Relaxed structures: TaNbO5

In TaNbO5, every Nb atom was replaced by V or Sb. Each began in the structure of TaNbO5, and the atoms and the lattice relaxed within its symmetry.

TaNbO5 (I4mm), unstable to distortion according to a learned potential, relaxed in PBE (GPAW):
{"group": "I4mm", "cell": {"a": 5.274, "c": 9.626}, "sites": [["Nb", "2a", 0, 0, 0.1971], ["O", "2a", 0, 0, 0.0003], ["O", "8c", 0.249, 0.249, 0.2498], ["Ta", "2a", 0, 0, 0.8033]]}

TaVO5 (I4mm), unstable to distortion according to a learned potential, relaxed in PBE (GPAW):
{"group": "I4mm", "cell": {"a": 5.144, "c": 9.227}, "sites": [["O", "2a", 0, 0, 0.0073], ["O", "8c", 0.2427, 0.2427, 0.2477], ["Ta", "2a", 0, 0, 0.8025], ["V", "2a", 0, 0, 0.1996]]}

TaSbO5 (I4mm), unstable to distortion according to a learned potential, relaxed in PBE (GPAW):
{"group": "I4mm", "cell": {"a": 5.323, "c": 9.296}, "sites": [["O", "2a", 0, 0, 0.9995], ["O", "8c", 0.2496, 0.2496, 0.7487], ["Sb", "2a", 0, 0, 0.2071], ["Ta", "2a", 0, 0, 0.7985]]}

TaVO5 (I4mm), held on the lattice of TaNbO5, relaxed in PBE (GPAW):
{"group": "I4mm", "cell": {"a": 5.274, "c": 9.626}, "sites": [["O", "2a", 0, 0, 0.0059], ["O", "8c", 0.2434, 0.2434, 0.2478], ["Ta", "2a", 0, 0, 0.8044], ["V", "2a", 0, 0, 0.1985]]}
